Sn2HfGeAs4 (Cm)

Sn2HfGeAs4 was modelled from Sn2HfGeN4 (Cm; itself made from SnGeN2 by substitution) by replacing N by As.

Method
We optimised the atoms and lattice with plane-wave PBEsol in GPAW, keeping the symmetry. We then ran G0W0@PBE (VASP) on the result. For comparison we relaxed it with the machine-learned potential PET-OMAD-S and r2SCAN (VASP).

Computing times, on virtual CPUs of a shared server
Method | k-points | One run
PBEsol (GPAW) | 7×7×7 | 3.6 min on 8 CPUs
r2SCAN (VASP) | 7×7×7 | not given
HSE06@PBE (GPAW) | 3×3×3 | 2.9 min on 4 CPUs
G0W0@PBE (VASP) | 2×2×2 | not given
PET-OMAD-S | n/a | under 1 s on 1 CPU
One run is the wall time to compute the 8-atom cell from scratch, at fixed geometry with those k-points, plus any analysis of its bands, orbitals and charges, which differs between methods.

A machine-learned potential finds that this structure, once disturbed, distorts and gains at least 177 meV per atom. The G0W0@PBE gap is rough, as its k-mesh is coarse.

Structure
The crystal is monoclinic (Cm). Its primitive cell in POSCAR format:
Sn2HfGeAs4
1.0
5.8533 -3.6115 -0.2511
5.8533 3.6115 -0.2511
-3.7737 0 5.4571
As Ge Sn Hf
4 1 2 1
Direct
0.6367 0.6367 0.0202
0.3664 0.3664 0.2162
0.0082 0.474 0.5558
0.474 0.0082 0.5558
0.3909 0.3909 0.8822
0.1163 0.1163 0.1426
0.8905 0.8905 0.5113
0.617 0.617 0.6158

Hf has 4 As at 2.50 to 2.59 Å; Sn has 3 As at 2.66 to 2.79 Å; Ge has 4 As at 2.40 to 2.45 Å.

Properties
Method | Band gap (eV) | Formation energy (eV/atom) | Volume per atom (Å³)
PBEsol | 0.15 | 0.040 | 27.98
G0W0@PBE | 0.53 | n/a | n/a
PET-OMAD-S | n/a | 0.048 | 28.22
r2SCAN | 0.47 | −0.059 | 29.10

Stability
At 0 K, PET-OMAD-S finds it unstable, with imaginary vibration at the zone centre (down to 54i cm⁻¹). In PBEsol it is unstable against its elements.